Crystal record: RbK7H2Cl2Br4 (Cm)

RbK7H2Cl2Br4 was modelled from Cs4HClBr2 (P2/m) by replacing Cs by K, then replacing 12.5% of the K by Rb in an ordered pattern.

Method
Structure relaxed by HSE06 in the program VASP. Relaxed separately: r2SCAN (VASP) and the machine-learned potential PET-OMat-S.

Computing times, on virtual CPUs of a shared AMD EPYC server
Method | k-points | One run
HSE06 (VASP) | 2×2×2 | 5.5 min on 12 CPUs
r2SCAN (VASP) | 4×4×4 | 3.3 min on 12 CPUs
PET-OMat-S | n/a | under 1 s on 1 CPU
One run is the wall time to compute the 16-atom cell from scratch, at fixed geometry with those k-points, plus any analysis of its bands, orbitals and charges, which differs between methods. Semilocal runs correct the energies, forces and stresses of HSE06 (VASP) for a coarse k-mesh, and a single run's time leaves them out.

The formation energy's elemental references include the Br2 molecule. The HSE06 k-mesh is coarse, which can put its gap about 0.05 eV off.

Structure
Monoclinic, Cm (No. 8), with a = 15.717 Å, b = 9.128 Å, c = 9.141 Å, β = 125.3°
H 2a (0.9998, 0, 0.000), 2a (0.5039, 0, 0.002)
Cl 4b (0.2498, 0.254, 0.004)
Br 4b (0.2498, 0.254, 0.496), 2a (0.9969, 0, 0.497), 2a (0.4996, 0, 0.499)
Rb 2a (0.2642, 0, 0.772)
K 2a (0.7605, 0, 0.768), 2a (0.7362, 0, 0.228), 2a (0.2389, 0, 0.231), 4b (0.4964, 0.252, 0.231), 4b (0.0040, 0.250, 0.770)

Rb has 3 Br at 3.34 to 3.43, 2 Cl at 3.24 and 1 H at 3.07 Å.

Properties
Property | Method and value
Band gap (eV) | HSE06 gives 4.77, r2SCAN gives 4.29
Formation energy (eV/atom) | HSE06 gives −1.509, r2SCAN gives −1.643, PET-OMat-S gives −1.489
Volume per atom (Å³) | HSE06 gives 33.43, r2SCAN gives 32.68, PET-OMat-S gives 33.98
Bulk modulus (GPa) | PET-OMat-S gives 13

In HSE06 the valence edge is mainly H s.

Stability
At 0 K, PET-OMat-S finds no imaginary vibration at the zone centre.